Crystal record: Fe2RuIn3 (P4/mmm)

Fe2RuIn3 was modelled from Fe2IrAl3 (P4/mmm) by replacing Ir by Ru, then replacing Al by In.

How was it computed?
Our DFT code relaxed the cell in PBEsol, with our DFT code's soft PAW datasets, plane waves to 420 eV, Gaussian smearing of 0.1 eV. A copy was also relaxed with the hybrid HSE06 (our DFT code) and the machine-learned potential SevenNet-l3i5.

Computing times, on virtual CPUs of a shared AMD EPYC server
Method | k-points | One run
PBEsol (our DFT code) | 13×13×4 | 59 s on 1 CPU
r2SCAN (our DFT code) | 13×13×4 | 60 s on 1 CPU
MGGAC (VASP) | 13×13×4 | not given
HSEsol (our DFT code) | 11×11×3 | 53 s on 8 CPUs
HSE06 (our DFT code) | 11×11×3 | 45 s on 8 CPUs
SevenNet-l3i5 | n/a | under 1 s on 1 CPU
PBEsol+DMFT (w2dynamics) | 14×14×6 | not given
One run is the wall time to compute the 6-atom cell from scratch, at fixed geometry with those k-points, plus any analysis of its bands, orbitals and charges, which differs between methods. DMFT's k-points and times are for primitive cells, which can have fewer atoms, and one run covers its bands and all the iterations of its loop.

A machine-learned potential finds that this structure, once disturbed, distorts and gains at least 18 meV per atom. HSE06 tends to make a metal's bands too wide and its moments too large, so a GGA is often nearer to measurement. Bulk Fe2RuIn3 was computed with parallel spins. At its relaxed geometry under PBEsol, the lower of two antiparallel starts ends within 15 meV per magnetic atom, so the true order is left open.

What does the calculation predict?
Property | PBEsol | HSE06 | SevenNet-l3i5
Formation energy (eV/atom) | 0.231 | n/a | 0.264
Spin moment per atom (μB) | 0.65 | 0.99 | n/a
Volume per atom (Å³) | 15.74 | n/a | 16.57
Bulk modulus (GPa) | 123 | n/a | 112

It has no band gap in PBEsol, and the states at the Fermi level are mainly Fe d. It has none in HSE06 either. Dynamical mean-field theory (PBEsol+DMFT in w2dynamics; U = 6.6 eV and J = 0.82 eV on Fe d; U = 4.7 eV and J = 0.62 eV on Ru d) describes the paramagnet at 600 K. Such results depend on U and J. The paramagnet is a metal whose quasiparticles are damped, so its mass enhancement is rough. It has a mass enhancement of 3.8 and unscreened d moments of up to 1.7 μB.

What is known of its stability?
At 0 K, PBEsol finds no imaginary vibration at the zone centre, though r2SCAN in our DFT code finds it unstable against strain. In PBEsol it is unstable against its elements.

Where are the atoms?
data_Fe2RuIn3
_symmetry_space_group_name_H-M 'P4/mmm'
_symmetry_Int_Tables_number 123
_cell_length_a 3.256
_cell_length_b 3.256
_cell_length_c 8.906
_cell_angle_alpha 90
_cell_angle_beta 90
_cell_angle_gamma 90
loop_
_atom_site_label
_atom_site_fract_x
_atom_site_fract_y
_atom_site_fract_z
In1 0.5 0.5 0.5
In2 0.5 0.5 0.171
Fe1 0 0 0.3509
Ru1 0 0 0